Relaxed structures: La2O3

One point defect at a time was put into strained La2O3: La vacancy; Li interstitial; H interstitial. The perfect cell has 30 atoms. Its lattice was held, and the atoms relaxed.

La2O3 (P-3m1), under +1% of biaxial strain in the (0001) plane, relaxed in PBE (VASP):
{"group": "P-3m1", "cell": {"a": 3.977, "c": 6.108}, "sites": [["La", "2d", "1/3", "2/3", 0.2472], ["O", "1a", 0, 0, 0], ["O", "2d", "1/3", "2/3", 0.6466]]}

A neutral La vacancy in La2O3 (P-3m1), under +1% of biaxial strain in the (0001) plane, 30-atom cell, spin-polarized, relaxed in PBE (VASP):
{"group": "P31m", "cell": {"a": 6.888, "c": 12.216}, "sites": [["La", "1a", 0, 0, 0.1123], ["La", "2b", "1/3", "2/3", 0.1211], ["La", "2b", "1/3", "2/3", 0.6236], ["La", "3c", 0, 0.332, 0.3757], ["La", "3c", 0, 0.3384, 0.871], ["O", "1a", 0, 0, 0.3299], ["O", "1a", 0, 0, 0.9017], ["O", "2b", "1/3", "2/3", 0.3144], ["O", "2b", "1/3", "2/3", 0.8244], ["O", "3c", 0, 0.3199, 0.1752], ["O", "3c", 0, 0.3535, 0.681], ["O", "3c", 0, 0.6208, 0.4818], ["O", "3c", 0, 0.6226, 0.0039]]}

A neutral Li interstitial in La2O3 (P-3m1), under +1% of biaxial strain in the (0001) plane, 30-atom cell, spin-polarized, relaxed in PBE (VASP):
{"group": "P31m", "cell": {"a": 6.888, "c": 12.216}, "sites": [["La", "3c", 0, 0.3463, 0.1256], ["La", "3c", 0, 0.3883, 0.6294], ["La", "3c", 0, 0.6803, 0.8783], ["La", "3c", 0, 0.6814, 0.3769], ["Li", "1a", 0, 0, 0.6321], ["O", "1a", 0, 0, 0.4763], ["O", "1a", 0, 0, 0.9863], ["O", "2b", "1/3", "2/3", 0.0141], ["O", "2b", "1/3", "2/3", 0.5162], ["O", "3c", 0, 0.3456, 0.3262], ["O", "3c", 0, 0.3499, 0.8292], ["O", "3c", 0, 0.6792, 0.1795], ["O", "3c", 0, 0.7237, 0.6738]]}
